Relaxed structures: CsLaSSe

In CsLaSSe, every Cs atom was replaced by Na, K or Rb. Each began in the structure of CsLaSSe, and the atoms and the lattice relaxed within its symmetry.

CsLaSSe (R3m), relaxed in PBEsol (VASP):
{"group": "R3m", "cell": {"a": 4.354, "c": 24.252}, "sites": [["Cs", "3a", 0, 0, 0.0003], ["La", "3a", 0, 0, 0.4956], ["S", "3a", 0, 0, 0.7697], ["Se", "3a", 0, 0, 0.2299]]}

CsLaSSe (R3m), relaxed in r2SCANh (our DFT code):
{"group": "R3m", "cell": {"a": 4.404, "c": 24.685}, "sites": [["Cs", "3a", 0, 0, 0.9997], ["La", "3a", 0, 0, 0.5042], ["S", "3a", 0, 0, 0.2302], ["Se", "3a", 0, 0, 0.7704]]}

CsLaSSe (R3m), relaxed in HSE06 (VASP):
{"group": "R3m", "cell": {"a": 4.403, "c": 24.612}, "sites": [["Cs", "3a", 0, 0, 0.0002], ["La", "3a", 0, 0, 0.4958], ["S", "3a", 0, 0, 0.7701], ["Se", "3a", 0, 0, 0.2295]]}

CsLaSSe (R3m), relaxed in PBEsol+D3(BJ) (SIESTA):
{"group": "R3m", "cell": {"a": 4.302, "c": 23.876}, "sites": [["Cs", "3a", 0, 0, 0.0006], ["La", "3a", 0, 0, 0.4955], ["S", "3a", 0, 0, 0.7679], ["Se", "3a", 0, 0, 0.2314]]}

NaLaSSe (R3m), relaxed in PBEsol (VASP):
{"group": "R3m", "cell": {"a": 4.256, "c": 20.036}, "sites": [["La", "3a", 0, 0, 0.4949], ["Na", "3a", 0, 0, 0.0002], ["S", "3a", 0, 0, 0.7547], ["Se", "3a", 0, 0, 0.2458]]}

NaLaSSe (R3m), relaxed in r2SCANh (our DFT code):
{"group": "R3m", "cell": {"a": 4.293, "c": 20.299}, "sites": [["La", "3a", 0, 0, 0.4951], ["Na", "3a", 0, 0, 0.9999], ["S", "3a", 0, 0, 0.7543], ["Se", "3a", 0, 0, 0.2462]]}

NaLaSSe (R3m), relaxed in HSE06 (VASP):
{"group": "R3m", "cell": {"a": 4.285, "c": 20.374}, "sites": [["La", "3a", 0, 0, 0.4951], ["Na", "3a", 0, 0, 0.9997], ["S", "3a", 0, 0, 0.755], ["Se", "3a", 0, 0, 0.2457]]}

NaLaSSe (R3m), relaxed in PBEsol+D3(BJ) (SIESTA):
{"group": "R3m", "cell": {"a": 4.215, "c": 19.42}, "sites": [["La", "3a", 0, 0, 0.4947], ["Na", "3a", 0, 0, 0.0006], ["S", "3a", 0, 0, 0.7516], ["Se", "3a", 0, 0, 0.2486]]}

KLaSSe (R3m), relaxed in r2SCAN (our DFT code):
{"group": "R3m", "cell": {"a": 4.363, "c": 22.402}, "sites": [["K", "3a", 0, 0, 0.9994], ["La", "3a", 0, 0, 0.5045], ["S", "3a", 0, 0, 0.2376], ["Se", "3a", 0, 0, 0.763]]}

KLaSSe (R3m), relaxed in r2SCANh (our DFT code):
{"group": "R3m", "cell": {"a": 4.358, "c": 22.404}, "sites": [["K", "3a", 0, 0, 0.0005], ["La", "3a", 0, 0, 0.4955], ["S", "3a", 0, 0, 0.7624], ["Se", "3a", 0, 0, 0.237]]}

KLaSSe (R3m), relaxed in PBEsol+D3(BJ) (SIESTA):
{"group": "R3m", "cell": {"a": 4.262, "c": 21.665}, "sites": [["K", "3a", 0, 0, 0.0008], ["La", "3a", 0, 0, 0.4952], ["S", "3a", 0, 0, 0.7605], ["Se", "3a", 0, 0, 0.239]]}

RbLaSSe (R3m), relaxed in PBEsol (VASP):
{"group": "R3m", "cell": {"a": 4.335, "c": 23.096}, "sites": [["La", "3a", 0, 0, 0.4954], ["Rb", "3a", 0, 0, 0.0005], ["S", "3a", 0, 0, 0.7661], ["Se", "3a", 0, 0, 0.2334]]}

RbLaSSe (R3m), relaxed in r2SCANh (our DFT code):
{"group": "R3m", "cell": {"a": 4.384, "c": 23.411}, "sites": [["La", "3a", 0, 0, 0.4956], ["Rb", "3a", 0, 0, 0.0005], ["S", "3a", 0, 0, 0.7659], ["Se", "3a", 0, 0, 0.2334]]}

RbLaSSe (R3m), relaxed in HSE06 (VASP):
{"group": "R3m", "cell": {"a": 4.378, "c": 23.449}, "sites": [["La", "3a", 0, 0, 0.5044], ["Rb", "3a", 0, 0, 0.9996], ["S", "3a", 0, 0, 0.2335], ["Se", "3a", 0, 0, 0.7669]]}

RbLaSSe (R3m), relaxed in PBEsol+D3(BJ) (SIESTA):
{"group": "R3m", "cell": {"a": 4.287, "c": 22.697}, "sites": [["La", "3a", 0, 0, 0.4954], ["Rb", "3a", 0, 0, 0.0008], ["S", "3a", 0, 0, 0.7642], ["Se", "3a", 0, 0, 0.2351]]}

RbLaSSe (R3m), held on the lattice of CsLaSSe, relaxed in r2SCAN (our DFT code):
{"group": "R3m", "cell": {"a": 4.409, "c": 24.696}, "sites": [["La", "3a", 0, 0, 0.5041], ["Rb", "3a", 0, 0, 0], ["S", "3a", 0, 0, 0.2318], ["Se", "3a", 0, 0, 0.7686]]}

RbLaSSe (R3m), held on the lattice of CsLaSSe, relaxed in PBEsol (VASP):
{"group": "R3m", "cell": {"a": 4.354, "c": 24.252}, "sites": [["La", "3a", 0, 0, 0.5043], ["Rb", "3a", 0, 0, 0], ["S", "3a", 0, 0, 0.2318], ["Se", "3a", 0, 0, 0.7683]]}

RbLaSSe (R3m), held on the lattice of CsLaSSe, relaxed in r2SCANh (our DFT code):
{"group": "R3m", "cell": {"a": 4.404, "c": 24.685}, "sites": [["La", "3a", 0, 0, 0.5041], ["Rb", "3a", 0, 0, 0], ["S", "3a", 0, 0, 0.2319], ["Se", "3a", 0, 0, 0.7686]]}

RbLaSSe (R3m), held on the lattice of CsLaSSe, relaxed in HSE06 (VASP):
{"group": "R3m", "cell": {"a": 4.403, "c": 24.613}, "sites": [["La", "3a", 0, 0, 0.4958], ["Rb", "3a", 0, 0, 0.9998], ["S", "3a", 0, 0, 0.7686], ["Se", "3a", 0, 0, 0.2313]]}

RbLaSSe (R3m), held on the lattice of CsLaSSe, relaxed in PBEsol+D3(BJ) (SIESTA):
{"group": "R3m", "cell": {"a": 4.302, "c": 23.879}, "sites": [["La", "3a", 0, 0, 0.5044], ["Rb", "3a", 0, 0, 0.9996], ["S", "3a", 0, 0, 0.2339], ["Se", "3a", 0, 0, 0.7666]]}
